Relaxed structures: In7PAsSb5

In In7PAsSb5, one Sb atom in 10 (site 4 of 5) was replaced by Se or Bi. All runs used one cell of 28 atoms, in which the atoms and the lattice relaxed.

In7PAsSb5 (P1), relaxed in r2SCAN:
28
Lattice="7.5087 2.2644 0.0071 0.003 9.0476 0.0016 -1.3545 -4.5219 13.4949" pbc="T T T"
Sb 4.781 2.264 0.445
Sb 4.782 6.788 0.446
In 4.012 4.526 1.935
In 4.014 9.05 1.936
As 1.373 0.001 2.271
As 1.375 4.525 2.272
In 0.75 2.263 3.601
In 0.751 6.786 3.602
Sb 5.521 4.528 4.323
Sb 5.522 9.052 4.324
In 4.856 2.265 5.865
In 4.858 6.789 5.866
Sb 2.057 2.263 6.126
Sb 2.059 6.787 6.127
In 1.391 0.001 7.663
In 1.393 4.525 7.664
Sb 6.171 2.266 8.368
Sb 6.172 6.79 8.368
In 5.528 0.003 9.933
In 5.529 4.527 9.934
Sb 2.692 0.002 10.165
Sb 2.694 4.525 10.166
In 1.825 -2.261 11.606
In 1.826 2.263 11.607
P -0.694 -2.26 12.165
P -0.693 2.264 12.166
In -1.265 0.002 13.422
In -1.263 4.525 13.423

In7PAsSb5 (P1), relaxed in PBEsol:
28
Lattice="7.4673 2.2547 0.0086 0.0053 9.001 0.0028 -1.3458 -4.4972 13.4121" pbc="T T T"
Sb 4.756 2.254 0.44
Sb 4.758 6.755 0.441
In 3.994 4.504 1.923
In 3.997 9.004 1.925
As 1.366 0.002 2.257
As 1.369 4.502 2.258
In 0.747 2.252 3.577
In 0.749 6.752 3.578
Sb 5.492 4.508 4.301
Sb 5.495 9.009 4.302
In 4.832 2.257 5.834
In 4.835 6.758 5.835
Sb 2.047 2.252 6.087
Sb 2.049 6.752 6.088
In 1.386 0.001 7.615
In 1.388 4.502 7.617
Sb 6.139 2.258 8.323
Sb 6.141 6.758 8.324
In 5.499 0.007 9.878
In 5.502 4.507 9.879
Sb 2.68 0.002 10.104
Sb 2.682 4.503 10.106
In 1.811 -2.248 11.533
In 1.813 2.252 11.535
P -0.691 -2.247 12.095
P -0.689 2.254 12.096
In -1.256 0.003 13.337
In -1.253 4.504 13.338

In7PAsSb5 (P1), relaxed in r2SCAN+rVV10:
28
Lattice="7.4656 2.2547 0.0098 0.0029 9.0091 0.0016 -1.3417 -4.5027 13.4121" pbc="T T T"
Sb 4.753 2.255 0.443
Sb 4.755 6.759 0.444
In 3.993 4.507 1.925
In 3.994 9.011 1.926
As 1.366 0.001 2.257
As 1.367 4.506 2.258
In 0.747 2.253 3.574
In 0.748 6.758 3.574
Sb 5.492 4.509 4.303
Sb 5.493 9.013 4.304
In 4.835 2.256 5.836
In 4.836 6.761 5.837
Sb 2.047 2.253 6.083
Sb 2.049 6.758 6.084
In 1.387 0.001 7.61
In 1.388 4.505 7.61
Sb 6.139 2.256 8.326
Sb 6.14 6.761 8.327
In 5.498 0.003 9.879
In 5.5 4.508 9.879
Sb 2.678 0.001 10.101
Sb 2.68 4.506 10.102
In 1.817 -2.251 11.532
In 1.818 2.253 11.533
P -0.688 -2.25 12.098
P -0.687 2.254 12.099
In -1.254 0.002 13.34
In -1.253 4.506 13.341

Se substituting for Sb (site 4 of 5) in In7PAsSb5 (P1), 1 in 10, relaxed in r2SCAN:
28
Lattice="7.4959 2.2678 0.0088 -0.0013 9.0756 0.0146 -1.353 -4.5158 13.4376" pbc="T T T"
Sb 4.794 2.306 0.412
Sb 4.803 6.782 0.453
In 4.006 4.533 1.946
In 4 9.087 1.873
As 1.379 0.009 2.255
As 1.382 4.539 2.313
In 0.764 2.25 3.608
In 0.746 6.829 3.595
Sb 5.517 4.541 4.326
Sb 5.494 9.091 4.283
In 4.841 2.264 5.829
In 4.827 6.824 5.812
Sb 2.038 6.832 6.148
Sb 2.044 2.261 6.172
In 1.346 4.558 7.634
In 1.37 -0.009 7.706
Sb 6.103 6.823 8.337
Sb 6.12 2.291 8.365
In 5.489 0.008 9.881
In 5.521 4.563 9.917
Se 2.676 0.016 10.148
Sb 2.688 4.554 10.108
In 1.822 -2.25 11.539
In 1.855 2.274 11.566
P -0.701 -2.221 12.094
P -0.661 2.265 12.117
In -1.226 4.556 13.343
In -1.228 0.021 13.387

Se substituting for Sb (site 4 of 5) in In7PAsSb5 (P1), 1 in 10, relaxed in PBEsol:
28
Lattice="7.4537 2.2581 0.0109 0.0013 9.0282 0.0153 -1.3431 -4.4915 13.3593" pbc="T T T"
Sb 4.771 2.298 0.403
Sb 4.78 6.747 0.45
In 3.992 4.51 1.939
In 3.986 9.042 1.857
As 1.375 0.01 2.24
As 1.38 4.515 2.304
In 0.765 2.238 3.589
In 0.745 6.796 3.572
Sb 5.493 4.519 4.308
Sb 5.467 9.048 4.258
In 4.817 2.254 5.802
In 4.804 6.793 5.781
Sb 2.033 2.248 6.138
Sb 2.029 6.798 6.108
In 1.339 4.536 7.586
In 1.363 -0.012 7.667
Sb 6.084 2.282 8.325
Sb 6.07 6.791 8.294
In 5.45 0.01 9.831
In 5.494 4.544 9.867
Sb 2.677 4.531 10.046
Se 2.66 0.015 10.092
In 1.808 -2.236 11.466
In 1.847 2.261 11.495
P -0.701 -2.209 12.029
P -0.656 2.255 12.053
In -1.217 0.022 13.312
In -1.211 4.533 13.263

Se substituting for Sb (site 4 of 5) in In7PAsSb5 (P1), 1 in 10, relaxed in r2SCAN+rVV10:
28
Lattice="7.4583 2.2572 0.011 -0.0011 9.0323 0.0153 -1.3426 -4.4932 13.3619" pbc="T T T"
Sb 4.772 2.297 0.404
Sb 4.781 6.749 0.451
In 3.99 4.51 1.941
In 3.984 9.045 1.861
As 1.374 0.009 2.239
As 1.378 4.516 2.304
In 0.764 2.237 3.585
In 0.744 6.798 3.57
Sb 5.496 4.519 4.309
Sb 5.469 9.05 4.261
In 4.822 2.253 5.806
In 4.807 6.793 5.784
Sb 2.036 2.248 6.135
Sb 2.029 6.801 6.107
In 1.338 4.537 7.584
In 1.364 -0.011 7.663
Sb 6.091 2.281 8.329
Sb 6.072 6.794 8.298
In 5.453 0.009 9.835
In 5.494 4.544 9.87
Sb 2.675 4.533 10.047
Se 2.662 0.017 10.091
In 1.812 -2.237 11.469
In 1.849 2.263 11.499
P -0.697 -2.209 12.032
P -0.654 2.255 12.056
In -1.217 0.022 13.316
In -1.215 4.536 13.266

Bi substituting for Sb (site 4 of 5) in In7PAsSb5 (P1), 1 in 10, relaxed in r2SCAN:
28
Lattice="7.5256 2.2694 0.0072 0.0035 9.0662 0.0016 -1.3575 -4.5313 13.5173" pbc="T T T"
Sb 4.787 2.263 0.471
Sb 4.789 6.808 0.456
In 4.016 4.539 1.94
In 4.021 9.064 1.959
As 1.375 -0.001 2.281
As 1.374 4.536 2.266
In 0.746 2.273 3.595
In 0.752 6.794 3.603
Sb 5.533 4.54 4.328
Sb 5.54 9.069 4.341
In 4.868 2.272 5.869
In 4.871 6.803 5.875
Sb 2.066 2.281 6.111
Sb 2.066 6.788 6.125
In 1.376 0.007 7.613
In 1.401 4.528 7.675
Sb 6.186 2.281 8.373
Sb 6.196 6.795 8.377
In 5.607 0.003 9.944
In 5.541 4.539 9.953
Bi 2.71 0.001 10.169
Sb 2.7 4.534 10.183
In 1.811 2.296 11.65
In 1.825 -2.296 11.659
P -0.693 -2.272 12.206
P -0.711 2.276 12.194
In -1.274 0.004 13.443
In -1.28 4.532 13.46

Bi substituting for Sb (site 4 of 5) in In7PAsSb5 (P1), 1 in 10, relaxed in PBEsol:
28
Lattice="7.4851 2.2599 0.0089 0.0059 9.0201 0.0028 -1.3488 -4.5068 13.4367" pbc="T T T"
Sb 4.763 2.253 0.467
Sb 4.765 6.775 0.451
In 3.997 4.518 1.929
In 4.004 9.019 1.949
As 1.368 0 2.267
As 1.368 4.514 2.251
In 0.741 2.263 3.57
In 0.75 6.76 3.58
Sb 5.504 4.521 4.307
Sb 5.514 9.027 4.32
In 4.845 2.264 5.84
In 4.849 6.772 5.847
Sb 2.056 2.271 6.071
Sb 2.057 6.753 6.086
In 1.369 0.008 7.563
In 1.397 4.505 7.629
Sb 6.156 2.274 8.331
Sb 6.167 6.763 8.335
In 5.582 0.006 9.891
In 5.513 4.52 9.901
Bi 2.699 0.001 10.107
Sb 2.689 4.511 10.125
In 1.813 -2.284 11.589
In 1.798 2.285 11.579
P -0.689 -2.26 12.139
P -0.706 2.266 12.126
In -1.266 0.005 13.359
In -1.27 4.51 13.378

Bi substituting for Sb (site 4 of 5) in In7PAsSb5 (P1), 1 in 10, relaxed in r2SCAN+rVV10:
28
Lattice="7.4877 2.2581 0.0087 0.0036 9.0206 0.0017 -1.3481 -4.5083 13.4465" pbc="T T T"
Sb 4.764 2.252 0.469
Sb 4.766 6.773 0.453
In 3.997 4.517 1.934
In 4.002 9.018 1.953
As 1.368 -0.001 2.267
As 1.367 4.514 2.251
In 0.742 2.262 3.569
In 0.749 6.76 3.579
Sb 5.508 4.518 4.31
Sb 5.516 9.024 4.323
In 4.847 2.262 5.846
In 4.85 6.769 5.852
Sb 2.057 2.27 6.072
Sb 2.057 6.753 6.087
In 1.37 0.007 7.567
In 1.396 4.504 7.63
Sb 6.158 2.271 8.337
Sb 6.167 6.761 8.34
In 5.58 0.003 9.899
In 5.513 4.517 9.908
Bi 2.698 0.001 10.111
Sb 2.688 4.511 10.128
In 1.817 -2.283 11.597
In 1.802 2.284 11.588
P -0.688 -2.261 12.148
P -0.706 2.265 12.135
In -1.267 0.004 13.371
In -1.272 4.51 13.39
